Relaxed structures: PdAuO2

One point defect at a time was put into PdAuO2: Pd vacancy; Au-on-Pd antisite; Pd-on-Au antisite. The perfect cell has 32 atoms. Its lattice was held, and the atoms relaxed.

PdAuO2 (P63/mmc), relaxed in PBEsol (Quantum ESPRESSO):
{"group": "P6_3/mmc", "cell": {"a": 3.185, "c": 12.141}, "sites": [["Au", "2c", "1/3", "2/3", 0.25], ["O", "4f", "1/3", "2/3", 0.0827], ["Pd", "2a", 0, 0, 0]]}

PdAuO2 (P63/mmc), relaxed in rVV10 (our DFT code):
{"group": "P6_3/mmc", "cell": {"a": 3.267, "c": 12.263}, "sites": [["Au", "2d", "1/3", "2/3", 0.75], ["O", "4f", "1/3", "2/3", 0.582], ["Pd", "2a", 0, 0, 0]]}

A neutral Pd vacancy in PdAuO2 (P63/mmc), 32-atom cell, relaxed in r2SCAN (our DFT code):
{"group": "P-3m1", "cell": {"a": 6.454, "c": 12.018}, "sites": [["Au", "2d", "1/3", "2/3", 0.7475], ["Au", "6i", 0.1718, 0.3436, 0.2464], ["O", "2d", "1/3", "2/3", 0.5779], ["O", "2d", "1/3", "2/3", 0.9158], ["O", "6i", 0.163, 0.326, 0.416], ["O", "6i", 0.1807, 0.3614, 0.0807], ["Pd", "1b", 0, 0, 0.5], ["Pd", "3e", 0, 0.5, 0], ["Pd", "3f", 0, 0.5, 0.5]]}

A neutral Pd vacancy in PdAuO2 (P63/mmc), 32-atom cell, relaxed in PBEsol (Quantum ESPRESSO):
{"group": "P-3m1", "cell": {"a": 6.37, "c": 12.141}, "sites": [["Au", "2d", "1/3", "2/3", 0.7486], ["Au", "6i", 0.1732, 0.3464, 0.2464], ["O", "2d", "1/3", "2/3", 0.5804], ["O", "2d", "1/3", "2/3", 0.9159], ["O", "6i", 0.1641, 0.3281, 0.4147], ["O", "6i", 0.1787, 0.3574, 0.0816], ["Pd", "1b", 0, 0, 0.5], ["Pd", "3e", 0, 0.5, 0], ["Pd", "3f", 0, 0.5, 0.5]]}

A neutral Pd vacancy in PdAuO2 (P63/mmc), 32-atom cell, relaxed in rVV10 (our DFT code):
{"group": "P-3m1", "cell": {"a": 6.534, "c": 12.263}, "sites": [["Au", "2d", "1/3", "2/3", 0.7479], ["Au", "6i", 0.171, 0.342, 0.2459], ["O", "2d", "1/3", "2/3", 0.5789], ["O", "2d", "1/3", "2/3", 0.9156], ["O", "6i", 0.1634, 0.3268, 0.4152], ["O", "6i", 0.1782, 0.3565, 0.0806], ["Pd", "1b", 0, 0, 0.5], ["Pd", "3e", 0, 0.5, 0], ["Pd", "3f", 0, 0.5, 0.5]]}

A neutral Au-on-Pd antisite in PdAuO2 (P63/mmc), 32-atom cell, relaxed in r2SCAN (our DFT code):
{"group": "P-3m1", "cell": {"a": 6.454, "c": 12.018}, "sites": [["Au", "1a", 0, 0, 0], ["Au", "2d", "1/3", "2/3", 0.7463], ["Au", "6i", 0.172, 0.3441, 0.2504], ["O", "2d", "1/3", "2/3", 0.5778], ["O", "2d", "1/3", "2/3", 0.913], ["O", "6i", 0.1639, 0.3278, 0.4181], ["O", "6i", 0.1811, 0.3622, 0.0823], ["Pd", "1b", 0, 0, 0.5], ["Pd", "3e", 0, 0.5, 0], ["Pd", "3f", 0, 0.5, 0.5]]}

A neutral Au-on-Pd antisite in PdAuO2 (P63/mmc), 32-atom cell, relaxed in PBEsol (Quantum ESPRESSO):
{"group": "P-3m1", "cell": {"a": 6.37, "c": 12.141}, "sites": [["Au", "1a", 0, 0, 0], ["Au", "2d", "1/3", "2/3", 0.7477], ["Au", "6i", 0.1724, 0.3447, 0.2509], ["O", "2d", "1/3", "2/3", 0.5809], ["O", "2d", "1/3", "2/3", 0.9136], ["O", "6i", 0.1652, 0.3303, 0.4174], ["O", "6i", 0.1787, 0.3574, 0.0841], ["Pd", "1b", 0, 0, 0.5], ["Pd", "3e", 0, 0.5, 0], ["Pd", "3f", 0, 0.5, 0.5]]}

A neutral Au-on-Pd antisite in PdAuO2 (P63/mmc), 32-atom cell, relaxed in rVV10 (our DFT code):
{"group": "P-3m1", "cell": {"a": 6.534, "c": 12.263}, "sites": [["Au", "1a", 0, 0, 0], ["Au", "2d", "1/3", "2/3", 0.7474], ["Au", "6i", 0.1712, 0.3424, 0.2507], ["O", "2d", "1/3", "2/3", 0.5797], ["O", "2d", "1/3", "2/3", 0.9138], ["O", "6i", 0.1648, 0.3296, 0.418], ["O", "6i", 0.1788, 0.3577, 0.0832], ["Pd", "1b", 0, 0, 0.5], ["Pd", "3e", 0, 0.5, 0], ["Pd", "3f", 0, 0.5, 0.5]]}

A neutral Pd-on-Au antisite in PdAuO2 (P63/mmc), 32-atom cell, relaxed in r2SCAN (our DFT code):
{"group": "P-6m2", "cell": {"a": 6.454, "c": 12.018}, "sites": [["Au", "1f", "2/3", "1/3", 0.5], ["Au", "3j", 0.0013, 0.5006, 0], ["Au", "3k", 0.1667, 0.3334, 0.5], ["O", "2g", 0, 0, 0.1665], ["O", "2i", "2/3", "1/3", 0.3308], ["O", "6n", 0.0004, 0.5002, 0.1683], ["O", "6n", 0.1668, 0.3337, 0.3315], ["Pd", "1a", 0, 0, 0], ["Pd", "2h", "1/3", "2/3", 0.25], ["Pd", "6n", 0.3317, 0.1659, 0.2497]]}

A neutral Pd-on-Au antisite in PdAuO2 (P63/mmc), 32-atom cell, relaxed in PBEsol (Quantum ESPRESSO):
{"group": "P-6m2", "cell": {"a": 6.37, "c": 12.141}, "sites": [["Au", "1f", "2/3", "1/3", 0.5], ["Au", "3j", 0.0012, 0.5006, 0], ["Au", "3k", 0.1664, 0.3328, 0.5], ["O", "2g", 0, 0, 0.1646], ["O", "2i", "2/3", "1/3", 0.3321], ["O", "6n", 0.0002, 0.5001, 0.1672], ["O", "6n", 0.1667, 0.3333, 0.3326], ["Pd", "1a", 0, 0, 0], ["Pd", "2h", "1/3", "2/3", 0.25], ["Pd", "6n", 0.3317, 0.1658, 0.2495]]}

A neutral Pd-on-Au antisite in PdAuO2 (P63/mmc), 32-atom cell, relaxed in rVV10 (our DFT code):
{"group": "P-6m2", "cell": {"a": 6.534, "c": 12.263}, "sites": [["Au", "1f", "2/3", "1/3", 0.5], ["Au", "3j", 0.001, 0.5005, 0], ["Au", "3k", 0.1665, 0.333, 0.5], ["O", "2g", 0, 0, 0.1652], ["O", "2i", "2/3", "1/3", 0.3314], ["O", "6n", 0.0003, 0.5001, 0.1678], ["O", "6n", 0.1667, 0.3333, 0.3319], ["Pd", "1a", 0, 0, 0], ["Pd", "2h", "1/3", "2/3", 0.25], ["Pd", "6n", 0.3317, 0.1659, 0.2495]]}
